Relaxed structures: GeSi3

A uniaxial stress strained GeSi3 along [0001]. Positive strain is tensile. The atoms and the rest of the lattice relaxed, so that the only stress is the imposed one.

GeSi3 (P3m1), -0.5% uniaxial strain along [0001], relaxed in r2SCAN (VASP):
{"group": "P3m1", "cell": {"a": 3.868, "c": 6.36}, "sites": [["Ge", "1a", 0, 0, 0.9371], ["Si", "1a", 0, 0, 0.5587], ["Si", "1c", "2/3", "1/3", 0.0667], ["Si", "1c", "2/3", "1/3", 0.4376]]}

GeSi3 (P3m1), -0.5% uniaxial strain along [0001], relaxed in PBEsol (Quantum ESPRESSO):
{"group": "P3m1", "cell": {"a": 3.864, "c": 6.347}, "sites": [["Ge", "1a", 0, 0, 0.9371], ["Si", "1a", 0, 0, 0.5585], ["Si", "1c", "2/3", "1/3", 0.0667], ["Si", "1c", "2/3", "1/3", 0.4378]]}

GeSi3 (P3m1), -0.5% uniaxial strain along [0001], relaxed in SCAN (GPAW):
{"group": "P3m1", "cell": {"a": 3.868, "c": 6.357}, "sites": [["Ge", "1a", 0, 0, 0.9368], ["Si", "1a", 0, 0, 0.5581], ["Si", "1c", "2/3", "1/3", 0.0671], ["Si", "1c", "2/3", "1/3", 0.438]]}

GeSi3 (P3m1), -1% uniaxial strain along [0001], relaxed in r2SCAN (VASP):
{"group": "P3m1", "cell": {"a": 3.871, "c": 6.328}, "sites": [["Ge", "1a", 0, 0, 0.9374], ["Si", "1a", 0, 0, 0.5583], ["Si", "1c", "2/3", "1/3", 0.0663], ["Si", "1c", "2/3", "1/3", 0.4379]]}

GeSi3 (P3m1), -1% uniaxial strain along [0001], relaxed in PBEsol (Quantum ESPRESSO):
{"group": "P3m1", "cell": {"a": 3.867, "c": 6.315}, "sites": [["Ge", "1a", 0, 0, 0.9374], ["Si", "1a", 0, 0, 0.5581], ["Si", "1c", "2/3", "1/3", 0.0663], ["Si", "1c", "2/3", "1/3", 0.4382]]}

GeSi3 (P3m1), -1% uniaxial strain along [0001], relaxed in SCAN (GPAW):
{"group": "P3m1", "cell": {"a": 3.87, "c": 6.325}, "sites": [["Ge", "1a", 0, 0, 0.9371], ["Si", "1a", 0, 0, 0.5577], ["Si", "1c", "2/3", "1/3", 0.0668], ["Si", "1c", "2/3", "1/3", 0.4384]]}

GeSi3 (P3m1), -1.5% uniaxial strain along [0001], relaxed in r2SCAN (VASP):
{"group": "P3m1", "cell": {"a": 3.874, "c": 6.296}, "sites": [["Ge", "1a", 0, 0, 0.9378], ["Si", "1a", 0, 0, 0.558], ["Si", "1c", "2/3", "1/3", 0.0659], ["Si", "1c", "2/3", "1/3", 0.4383]]}

GeSi3 (P3m1), -1.5% uniaxial strain along [0001], relaxed in PBEsol (Quantum ESPRESSO):
{"group": "P3m1", "cell": {"a": 3.87, "c": 6.283}, "sites": [["Ge", "1a", 0, 0, 0.9378], ["Si", "1a", 0, 0, 0.5576], ["Si", "1c", "2/3", "1/3", 0.0659], ["Si", "1c", "2/3", "1/3", 0.4387]]}

GeSi3 (P3m1), -1.5% uniaxial strain along [0001], relaxed in SCAN (GPAW):
{"group": "P3m1", "cell": {"a": 3.873, "c": 6.293}, "sites": [["Ge", "1a", 0, 0, 0.9375], ["Si", "1a", 0, 0, 0.5573], ["Si", "1c", "2/3", "1/3", 0.0665], ["Si", "1c", "2/3", "1/3", 0.4388]]}

GeSi3 (P3m1), -1.5% uniaxial strain along [0001], other dimensions held, relaxed in r2SCAN (VASP):
{"group": "P3m1", "cell": {"a": 3.866, "c": 6.296}, "sites": [["Ge", "1a", 0, 0, 0.9376], ["Si", "1a", 0, 0, 0.5581], ["Si", "1c", "2/3", "1/3", 0.0661], ["Si", "1c", "2/3", "1/3", 0.4382]]}

GeSi3 (P3m1), -1.5% uniaxial strain along [0001], other dimensions held, relaxed in PBEsol (Quantum ESPRESSO):
{"group": "P3m1", "cell": {"a": 3.861, "c": 6.283}, "sites": [["Ge", "1a", 0, 0, 0.9376], ["Si", "1a", 0, 0, 0.5578], ["Si", "1c", "2/3", "1/3", 0.066], ["Si", "1c", "2/3", "1/3", 0.4385]]}

GeSi3 (P3m1), -1.5% uniaxial strain along [0001], other dimensions held, relaxed in SCAN (GPAW):
{"group": "P3m1", "cell": {"a": 3.865, "c": 6.293}, "sites": [["Ge", "1a", 0, 0, 0.9373], ["Si", "1a", 0, 0, 0.5574], ["Si", "1c", "2/3", "1/3", 0.0666], ["Si", "1c", "2/3", "1/3", 0.4387]]}
